Tetragonal Y3AgGa2 from first principles

Y3AgGa2 was derived from Sc3ZnGa2 (P4/mmm) by replacing Zn by Ag, then replacing Sc by Y.

Structure relaxed by r2SCAN in a DFT program. Relaxed separately: the hybrid HSE06, PBEsol and the machine-learned potential PET-OMat-S.

Computing times, on virtual CPUs of a shared Intel Xeon server
Method | k-points | One run
r2SCAN | 12×12×4 | 1.8 min on 1 CPU
PBEsol | 12×12×4 | 62 s on 1 CPU
r2SCAN+D3(BJ) | 12×12×4 | 72 s on 1 CPU
HSE06 | 10×10×3 | 55 s on 6 CPUs
PET-OMat-S | n/a | under 1 s on 1 CPU
One run is the wall time to compute the 6-atom cell from scratch, at fixed geometry with those k-points, plus any analysis of its bands, orbitals and charges, which differs between methods.

HSE06 tends to make a metal's bands too wide and its moments too large, so a GGA is often nearer to measurement. The density of states is a broadened average over interpolated bands, and can be 20% or more from the value at the Fermi level itself.

{"space_group": "P4/mmm (No. 123)", "abc_angstrom": [3.537, 3.537, 11.094], "angles": [90, 90, 90], "sites": [["Y", "1a", 0, 0, 0], ["Y", "2g", 0, 0, 0.3301], ["Ag", "1d", 0.5, 0.5, 0.5], ["Ga", "2h", 0.5, 0.5, 0.1693]]}

Property | r2SCAN | HSE06 | PBEsol | PET-OMat-S
Formation energy (eV/atom) | −0.561 | −0.564 | −0.539 | −0.521
Volume per atom (Å³) | 23.13 | 23.30 | 22.29 | 23.30
Bulk modulus (GPa) | n/a | n/a | 73 | 64
Density of states at E_F (states/eV per atom) | 0.61 | 0.46 | 0.69 | n/a
Shear modulus (GPa) | n/a | n/a | 32 | 26
Debye temperature from elasticity (K) | n/a | n/a | 264 | 240
Highest phonon at Γ (cm⁻¹) | 165 | 163 | 167 | 161

It has no band gap in r2SCAN, and the states at the Fermi level are mainly Y d. It has none in HSE06 either.

At 0 K, r2SCAN finds no imaginary vibration at the zone centre.